Computed properties of CdZnGe (Cmcm)

CdZnGe was built from CaZnSi (P63mc) by replacing Si by Ge, then replacing Ca by Cd.

Method
Our DFT code relaxed the cell in PBEsol, with our DFT code's soft PAW datasets, plane waves to 420 eV, Gaussian smearing of 0.1 eV. A copy was also relaxed with the hybrid HSE06 (our DFT code), r2SCAN (our DFT code) and the hybrid HISS (our DFT code).

Computing times, on virtual CPUs of a shared Intel Xeon server
Method | k-points | One run
PBEsol (our DFT code) | 10×10×5 | 95 s on 1 CPU
r2SCAN (our DFT code) | 10×10×5 | 71 s on 1 CPU
HISS (our DFT code) | 8×8×4 | 2.2 min on 4 CPUs
HSE06 (our DFT code) | 8×8×4 | 2.5 min on 4 CPUs
One run is the wall time to compute the 6-atom cell from scratch, at fixed geometry with those k-points, plus any analysis of its bands, orbitals and charges, which differs between methods.

A machine-learned potential finds that this structure, once disturbed, distorts and gains at least 32 meV per atom. The relaxed crystal lies within 0.1 Å of the higher symmetry P63/mmc. In a test of crystals so near a higher symmetry, about one in twenty had stopped over 1 meV per atom short of its minimum. Relaxed with PBEsol (GPAW) in place of PBEsol (our DFT code), this cell has proportions that differ by 2%, so its geometry is uncertain. HSE06 tends to make a metal's bands too wide and its moments too large, so a GGA is often nearer to measurement. HISS tends to make a metal's bands too wide and its moments too large, so a GGA is often nearer to measurement. HISS is a doubly range-separated hybrid on PBE, with exact exchange only at middle range. The density of states is a broadened average over interpolated bands, and can be 20% or more from the value at the Fermi level itself. A review of the runs doubts the highest phonon at Γ, density of states, volume per atom and formation energy from r2SCAN (our DFT code), HSE06 (our DFT code) and BEEF-vdW (VASP), as this method may have relaxed the cell to another structure than the given one. A review of the runs doubts the highest phonon at Γ, density of states, volume per atom and formation energy from PBEsol (our DFT code) and HISS (our DFT code), as the cell's symmetry or starting geometry may have kept it from a lower structure.

Structure
The crystal is orthorhombic, Cmcm (No. 63), with a = 4.201 Å, b = 7.291 Å, c = 7.667 Å. Its sites are Ge 4c (0, 0.665, 1/4); Cd 4a (0, 0, 0); Zn 4c (0, 0.332, 1/4).

Properties
Method | Formation energy (eV/atom) | Volume per atom (Å³) | Density of states at E_F (states/eV per atom) | Highest phonon at Γ (cm⁻¹)
PBEsol | 0.193 | 19.57 | 0.35 | 230
HSE06 | 0.178 | 21.18 | 0.22 | 245
r2SCAN | 0.178 | 20.97 | 0.27 | 252
HISS | n/a | 20.11 | 0.25 | 234

It has no band gap in PBEsol. It has none in HISS or HSE06 either. In GPAW, PBEsol gives a volume per atom of 20.50 Å³ and a density of states at E_F of 0.20 states/eV per atom. BEEF-vdW in the program VASP disagrees on the volume per atom, giving 22.95 Å³. The machine-learned potential PET-MAD-S 1.6 has no result, as it relaxes the crystal to another structure.

Stability
At 0 K, PBEsol finds it unstable, with imaginary vibration at the zone centre (down to 76i cm⁻¹). In PBEsol it is unstable against its elements.